Relaxed structures: Mo4S5Te3

A uniaxial stress strained Mo4S5Te3 along [010]. Positive strain is tensile. Indices refer to the conventional cell of the ordered crystal (Pm). On the hexagonal axes of the simpler crystal in which S and Te aren't told apart, [010] is of the type <11-20>. The atoms and the rest of the lattice relaxed, so that the only stress is the imposed one.

Mo4S5Te3 (Pm), +1% uniaxial strain along [010], relaxed in PBE+D3(BJ) (GPAW):
{"group": "Pm", "cell": {"a": 5.641, "b": 3.305, "c": 12.8, "beta": 90.08}, "sites": [["Mo", "1a", 0.327, 0, 0.2332], ["Mo", "1a", 0.6653, 0, 0.7727], ["Mo", "1b", 0.1669, 0.5, 0.7737], ["Mo", "1b", 0.8414, 0.5, 0.2322], ["S", "1a", 0.3326, 0, 0.8898], ["S", "1a", 0.6664, 0, 0.1173], ["S", "1b", 0.1683, 0.5, 0.3527], ["S", "1b", 0.17, 0.5, 0.1123], ["S", "1b", 0.8314, 0.5, 0.8895], ["Te", "1a", 0.3292, 0, 0.6223], ["Te", "1a", 0.6685, 0, 0.3809], ["Te", "1b", 0.8332, 0.5, 0.6236]]}

Mo4S5Te3 (Pm), +2% uniaxial strain along [010], relaxed in PBE+D3(BJ) (GPAW):
{"group": "Pm", "cell": {"a": 5.629, "b": 3.338, "c": 12.78, "beta": 90.08}, "sites": [["Mo", "1a", 0.3271, 0, 0.2332], ["Mo", "1a", 0.6652, 0, 0.7727], ["Mo", "1b", 0.1669, 0.5, 0.7737], ["Mo", "1b", 0.8415, 0.5, 0.2322], ["S", "1a", 0.3316, 0, 0.8896], ["S", "1a", 0.6673, 0, 0.1175], ["S", "1b", 0.1692, 0.5, 0.3525], ["S", "1b", 0.171, 0.5, 0.1124], ["S", "1b", 0.8303, 0.5, 0.8893], ["Te", "1a", 0.3282, 0, 0.6225], ["Te", "1a", 0.6694, 0, 0.3808], ["Te", "1b", 0.8323, 0.5, 0.6237]]}

Mo4S5Te3 (Pm), +3% uniaxial strain along [010], relaxed in PBE+D3(BJ) (GPAW):
{"group": "Pm", "cell": {"a": 5.616, "b": 3.371, "c": 12.759, "beta": 90.06}, "sites": [["Mo", "1a", 0.3281, 0, 0.2332], ["Mo", "1a", 0.6643, 0, 0.7727], ["Mo", "1b", 0.166, 0.5, 0.7737], ["Mo", "1b", 0.8425, 0.5, 0.2322], ["S", "1a", 0.3295, 0, 0.8894], ["S", "1a", 0.6692, 0, 0.1176], ["S", "1b", 0.171, 0.5, 0.3523], ["S", "1b", 0.173, 0.5, 0.1125], ["S", "1b", 0.8283, 0.5, 0.8891], ["Te", "1a", 0.3265, 0, 0.6226], ["Te", "1a", 0.6712, 0, 0.3807], ["Te", "1b", 0.8304, 0.5, 0.6239]]}

Mo4S5Te3 (Pm), +3% uniaxial strain along [010], other dimensions held, relaxed in PBE+D3(BJ) (GPAW):
{"group": "Pm", "cell": {"a": 5.653, "b": 3.371, "c": 12.821, "beta": 90.06}, "sites": [["Mo", "1a", 0.3275, 0, 0.2333], ["Mo", "1a", 0.6646, 0, 0.7726], ["Mo", "1b", 0.1662, 0.5, 0.7735], ["Mo", "1b", 0.8425, 0.5, 0.2324], ["S", "1a", 0.3303, 0, 0.8885], ["S", "1a", 0.6684, 0, 0.1186], ["S", "1b", 0.1701, 0.5, 0.3516], ["S", "1b", 0.1722, 0.5, 0.1133], ["S", "1b", 0.8292, 0.5, 0.8882], ["Te", "1a", 0.3275, 0, 0.6235], ["Te", "1a", 0.6704, 0, 0.3799], ["Te", "1b", 0.8312, 0.5, 0.6247]]}
